Crystal record: Pr2Co7BP2 (P6/mmm)

The starting structure is that of Tm2Co7B3 (P6/mmm), with Tm replaced by Pr, and the B on one of its sites replaced by P.

Method
VASP relaxed the atoms and the lattice in PBE, with PBE PAW potentials (B, P, Co, Pr_3), a 520 eV cutoff, Gaussian smearing of 0.1 eV and 6×6×2 k-points along the computed cell's own vectors. The spins are collinear and spin–orbit coupling is left out, so no moment has an orbital part. An atom's moment is the part within a sphere round it, so the atoms' moments needn't add up to the cell's. In a test, such moments on V to Ni lay typically 0.2 to 0.4 μB from measured ordered moments.

Computing times, on virtual CPUs of a shared Intel Xeon server
Method | k-points | Work | Runs | Total CPU time
PBE (VASP) | 6×6×2 | 1 cell of 24 atoms, relaxed | 5 | 6.2 h
A total includes any relaxation, mostly from another method's geometry, and further runs for band edges, spin states, other properties or references, whose cells and meshes can differ.

The 4f electrons of Pr are frozen in the core, as in Pr³⁺, so no computed moment includes theirs. By Hund's rules the free ion has 3.2 μB, from spin and orbit together, and a crystal's field can lower that. The PBE formation energy is against the pure elements, each relaxed by the same method, and has no fitted corrections. In a test on known compounds, such values lay typically 0.05 eV per atom from measured enthalpies, and over 0.18 in one case of ten. It doesn't show whether the crystal is stable against other compounds.

Results
Property | Method and value
Net spin moment of the 24-atom cell, without the 4f electrons of Pr | PBE gives 4.78 μB
Formation energy | PBE gives −0.459 eV/atom
Volume | PBE gives 13.35 Å³ per atom

In PBE the state given has antiparallel spins that don't cancel, and no gap or one of under 0.1 eV. Its spins started with sizes of 2.5 μB on Co. The crystal was first relaxed from a start with parallel spins, and two other patterns of signs were then tried at that geometry. Both ended with much the same moments as the first. An order that wasn't tried may lie lower. The relaxation kept the symmetry of the atoms and their starting spins. Any distortions of under 0.02 Å were then averaged out.

Structure
The crystal is hexagonal, P6/mmm (No. 191), with a = 5.220 Å, c = 13.574 Å. These and the sites are of the conventional cell, and the computed one has 24 atoms.

Element | Site | Position | Spin moment in PBE, without the 4f electrons of Pr (μB)
B | 2d | 1/3, 2/3, 1/2 | 0.02
P | 4h | 1/3, 2/3, 0.2680 | −0.01
Co | 2c | 1/3, 2/3, 0 | 1.54
Co | 6i | 0, 1/2, 0.1433 | 0.57
Co | 6i | 0, 1/2, 0.3947 | −0.18
Pr | 1a | 0, 0, 0 | −0.14
Pr | 1b | 0, 0, 1/2 | 0.02
Pr | 2e | 0, 0, 0.2570 | −0.07